Computed properties of Sr2IrIn2 (C2/m)

This crystal was derived from Sr2IrGa2 (C2/m) by replacing Ga by Cd, then replacing Cd by In.

r2SCAN: meta-GGA DFT (our DFT code), gave the structure
HSE06: hybrid DFT (our DFT code), relaxed for itself
PBEsol: plane-wave DFT (our DFT code), relaxed for itself
MACE-MPA-0: machine-learned potential, relaxed for itself

Computing times, on virtual CPUs of a shared Intel Xeon server
Method | k-points | One run
r2SCAN (our DFT code) | 7×7×3 | 4 min on 4 CPUs
r2SCAN (VASP) | 7×7×3 | not given
PBEsol (our DFT code) | 7×7×3 | 2.4 min on 2 CPUs
r2SCAN+SOC (our DFT code) | 7×7×3 | 15 min on 2 CPUs
HSE06 (our DFT code) | 7×7×3 | 2.8 min on 12 CPUs
HSE12s (our DFT code) | 7×7×3 | 2.4 min on 16 CPUs
MACE-MPA-0 | n/a | under 1 s on 1 CPU
One run is the wall time to compute the 10-atom cell from scratch, at fixed geometry with those k-points, plus any analysis of its bands, orbitals and charges, which differs between methods.

HSE06 tends to make a metal's bands too wide and its moments too large, so a GGA is often nearer to measurement. The density of states is a broadened average over interpolated bands, and can be 20% or more from the value at the Fermi level itself.

Formation energy (eV/atom): r2SCAN gives −0.484, HSE06 gives −0.415, PBEsol gives −0.372, MACE-MPA-0 gives −0.397
Volume per atom (Å³): r2SCAN gives 28.92, HSE06 gives 29.09, PBEsol gives 27.91, MACE-MPA-0 gives 29.47
Bulk modulus (GPa): MACE-MPA-0 gives 38
Density of states within 0.4 eV of E_F (states/eV per atom): r2SCAN gives 0.61, HSE06 gives 0.52, PBEsol gives 0.64

It has no band gap in r2SCAN, and the states at the Fermi level are mainly In p and Ir d. It has none in HSE06 or HSE12s either.

At 0 K, MACE-MPA-0 finds no imaginary vibration in a supercell of 40 atoms.

The crystal is monoclinic (C2/m). Its primitive cell in extended XYZ format, in Å:
10
Lattice="6.0152 -2.1845 0.0837 6.0152 2.1845 0.0837 -5.1043 0 10.9331" pbc="T T T"
In -1.033 0 10.388
In 7.959 0 0.713
In 2.644 0 6.827
In 4.282 0 4.274
Sr -0.755 0 1.77
Sr 7.681 0 9.33
Sr -0.836 0 6.921
Sr 7.762 0 4.18
Ir 2.793 0 1.97
Ir 4.133 0 9.131